Relaxed structures: BaZn2Sn2

The outermost plane of Ba on both faces of a (100) film of BaZn2Sn2 was replaced by Na, Rb or Cs. The film has 15 atoms in its cell. They relaxed, at the in-plane lattice that an earlier step gave it.

A (100) film of BaZn2Sn2, about 7 Å thick, relaxed in PBEsol (VASP):
15
Lattice="11.0721 0 0 0 4.7229 0 0 0 17.7336" pbc="T T F"
Sn 1.33 0 6.315
Sn 5.554 2.361 6.352
Zn 4.031 0 6.503
Ba 8.315 0 6.504
Zn 0.17 2.361 6.621
Zn 0.152 0 8.867
Sn 5.456 0 8.867
Ba 2.746 2.361 8.867
Zn 6.905 2.361 8.867
Sn 9.625 2.361 8.867
Zn 0.17 2.361 11.113
Zn 4.031 0 11.231
Ba 8.315 0 11.23
Sn 1.33 0 11.419
Sn 5.554 2.361 11.382

A (100) film of BaZn2Sn2, about 7 Å thick, with Na for the outermost Ba, relaxed in PBEsol (VASP):
15
Lattice="11.0721 0 0 0 4.7229 0 0 0 18.0847" pbc="T T F"
Sn 1.33 0 6.461
Zn 3.977 0 6.746
Zn 0.164 2.361 6.737
Sn 5.467 2.361 6.651
Na 8.33 0 7.027
Zn 0.192 0 9.042
Sn 5.542 0 9.042
Ba 2.658 2.361 9.042
Zn 7.037 2.361 9.042
Sn 9.716 2.361 9.042
Na 8.33 0 11.058
Zn 3.977 0 11.338
Zn 0.164 2.361 11.348
Sn 5.467 2.361 11.434
Sn 1.33 0 11.624

A (100) film of BaZn2Sn2, about 7 Å thick, with Rb for the outermost Ba, relaxed in PBEsol (VASP):
15
Lattice="11.0721 0 0 0 4.7229 0 0 0 18.0847" pbc="T T F"
Rb 8.387 0 6.297
Sn 1.343 0 6.472
Sn 5.405 2.361 6.664
Zn 3.969 0 6.772
Zn 0.187 2.361 6.807
Zn 0.167 0 9.042
Sn 5.566 0 9.042
Ba 2.666 2.361 9.042
Zn 7.024 2.361 9.042
Sn 9.677 2.361 9.042
Zn 3.969 0 11.313
Zn 0.187 2.361 11.278
Sn 5.405 2.361 11.421
Sn 1.343 0 11.613
Rb 8.387 0 11.788

A (100) film of BaZn2Sn2, about 7 Å thick, with Cs for the outermost Ba, relaxed in PBEsol (VASP):
15
Lattice="11.0721 0 0 0 4.7229 0 0 0 18.0847" pbc="T T F"
Cs 8.394 0 6.084
Sn 1.353 0 6.479
Sn 5.386 2.361 6.676
Zn 3.968 0 6.787
Zn 0.199 2.361 6.832
Zn 0.153 0 9.042
Sn 5.579 0 9.042
Ba 2.667 2.361 9.042
Zn 7.021 2.361 9.042
Sn 9.662 2.361 9.042
Zn 3.968 0 11.298
Zn 0.199 2.361 11.253
Sn 5.386 2.361 11.409
Sn 1.353 0 11.606
Cs 8.394 0 12.001
